Relaxed structures: SrAg3Ga

Films of SrAg3Ga with (100) faces were cut to different thicknesses. Each has the bulk's composition, and bare surfaces. The in-plane lattice was held at the bulk's, and all atoms relaxed.

SrAg3Ga (I4mm), relaxed in r2SCAN+SOC:
{"group": "I4mm", "cell": {"a": 4.771, "c": 9.954}, "sites": [["Ag", "2a", 0, 0, 0.6164], ["Ag", "4b", 0, 0.5, 0.2598], ["Ga", "2a", 0, 0, 0.361], ["Sr", "2a", 0, 0, 0.0032]]}

The (100) surface of SrAg3Ga (I4mm), 4.7 Å film, relaxed in r2SCAN:
10
Lattice="9.9416 0 0 0 4.7766 0 0 0 15.3383" pbc="T T F"
Ga 8.513 2.388 6.354
Ag 2.594 0 6.55
Ag 7.582 0 6.535
Ag 1.12 2.388 6.461
Sr 5.048 2.388 6.752
Sr 0.077 0 8.587
Ag 2.611 2.388 8.803
Ag 7.565 2.388 8.788
Ag 6.091 0 8.877
Ga 3.542 0 8.984

The (100) surface of SrAg3Ga (I4mm), 4.7 Å film, relaxed in PBEsol:
10
Lattice="10.047 0 0 0 4.6772 0 0 0 15.3383" pbc="T T F"
Ga 8.637 2.339 6.263
Ag 1.112 2.339 6.379
Ag 2.625 0 6.676
Ag 7.633 0 6.684
Sr 5.113 2.339 6.783
Sr 0.09 0 8.555
Ag 2.609 2.339 8.654
Ag 7.649 2.339 8.663
Ag 6.136 0 8.959
Ga 3.614 0 9.075

The (100) surface of SrAg3Ga (I4mm), 4.7 Å film, relaxed in r2SCAN+SOC:
10
Lattice="9.9539 0 0 0 4.7711 0 0 0 15.3383" pbc="T T F"
Ga 8.526 2.386 6.346
Ag 1.119 2.386 6.454
Ag 2.596 0 6.562
Ag 7.591 0 6.552
Sr 5.056 2.386 6.748
Sr 0.079 0 8.59
Ag 2.614 2.386 8.787
Ag 7.573 2.386 8.777
Ag 6.096 0 8.885
Ga 3.549 0 8.992

The (100) surface of SrAg3Ga (I4mm), 7.0 Å film, relaxed in r2SCAN:
15
Lattice="9.9416 0 0 0 4.7766 0 0 0 17.6766" pbc="T T F"
Ga 8.458 2.388 6.366
Ag 7.656 0 6.461
Ag 1.073 2.388 6.457
Ag 2.492 0 6.557
Sr 5.017 2.388 6.656
Sr 0.056 0 8.838
Ga 3.701 0 8.838
Ag 6.232 0 8.838
Ag 2.573 2.388 8.838
Ag 7.644 2.388 8.838
Sr 5.017 2.388 11.02
Ag 2.492 0 11.119
Ag 7.656 0 11.216
Ag 1.073 2.388 11.22
Ga 8.458 2.388 11.311

The (100) surface of SrAg3Ga (I4mm), 7.0 Å film, relaxed in PBEsol:
15
Lattice="10.047 0 0 0 4.6772 0 0 0 17.6766" pbc="T T F"
Ga 8.62 2.339 6.389
Ag 7.671 0 6.528
Ag 1.102 2.339 6.492
Ag 2.518 0 6.639
Sr 5.058 2.339 6.692
Sr 0.057 0 8.838
Ga 3.776 0 8.838
Ag 6.26 0 8.838
Ag 2.592 2.339 8.838
Ag 7.715 2.339 8.838
Ag 2.518 0 11.038
Sr 5.058 2.339 10.985
Ag 7.671 0 11.148
Ag 1.102 2.339 11.184
Ga 8.62 2.339 11.287

The (100) surface of SrAg3Ga (I4mm), 7.0 Å film, relaxed in r2SCAN+SOC:
15
Lattice="9.9539 0 0 0 4.7711 0 0 0 17.6766" pbc="T T F"
Ga 8.472 2.386 6.367
Ag 7.663 0 6.465
Ag 1.074 2.386 6.46
Ag 2.493 0 6.566
Sr 5.024 2.386 6.657
Sr 0.054 0 8.838
Ga 3.71 0 8.838
Ag 6.239 0 8.838
Ag 2.577 2.386 8.838
Ag 7.652 2.386 8.838
Sr 5.024 2.386 11.02
Ag 2.493 0 11.111
Ag 7.663 0 11.212
Ag 1.074 2.386 11.217
Ga 8.472 2.386 11.309

The (100) surface of SrAg3Ga (I4mm), 9.4 Å film, relaxed in r2SCAN:
20
Lattice="9.9416 0 0 0 4.7766 0 0 0 20.0149" pbc="T T F"
Ga 8.356 2.388 6.008
Ag 0.915 2.388 6.461
Ag 7.67 0 6.561
Sr 5.058 2.388 6.632
Ag 2.392 0 6.731
Ag 2.609 2.388 8.631
Ag 7.696 2.388 8.608
Ga 3.709 0 8.947
Ag 6.268 0 8.901
Sr 0.071 0 8.972
Sr 5.042 2.388 11.043
Ag 1.297 2.388 11.114
Ga 8.68 2.388 11.068
Ag 2.725 0 11.407
Ag 7.58 0 11.384
Ag 7.363 2.388 13.284
Sr 0.087 0 13.383
Ag 2.699 2.388 13.453
Ag 5.886 0 13.553
Ga 3.385 0 14.007

The (100) surface of SrAg3Ga (I4mm), 9.4 Å film, relaxed in PBEsol:
20
Lattice="10.047 0 0 0 4.6772 0 0 0 20.0149" pbc="T T F"
Ga 8.488 2.339 6.055
Ag 0.929 2.339 6.494
Ag 7.68 0 6.643
Sr 5.127 2.339 6.703
Ag 2.441 0 6.81
Ag 2.646 2.339 8.607
Ag 7.751 2.339 8.615
Sr 0.056 0 8.935
Ga 3.781 0 9.004
Ag 6.319 0 8.982
Ag 1.296 2.339 11.032
Ga 8.804 2.339 11.011
Sr 5.08 2.339 11.08
Ag 2.727 0 11.4
Ag 7.669 0 11.408
Ag 7.464 2.339 13.205
Sr 0.103 0 13.312
Ag 2.657 2.339 13.372
Ag 5.953 0 13.521
Ga 3.465 0 13.96

The (100) surface of SrAg3Ga (I4mm), 9.4 Å film, relaxed in r2SCAN+SOC:
20
Lattice="9.9539 0 0 0 4.7711 0 0 0 20.0149" pbc="T T F"
Ga 8.369 2.386 6.014
Ag 0.918 2.386 6.461
Ag 7.674 0 6.566
Sr 5.066 2.386 6.635
Ag 2.396 0 6.735
Ag 2.613 2.386 8.627
Ag 7.702 2.386 8.611
Ga 3.716 0 8.949
Ag 6.275 0 8.906
Sr 0.07 0 8.969
Sr 5.047 2.386 11.046
Ag 1.298 2.386 11.108
Ga 8.693 2.386 11.065
Ag 2.725 0 11.403
Ag 7.59 0 11.388
Ag 7.373 2.386 13.279
Sr 0.089 0 13.38
Ag 2.697 2.386 13.449
Ag 5.895 0 13.554
Ga 3.392 0 14.001
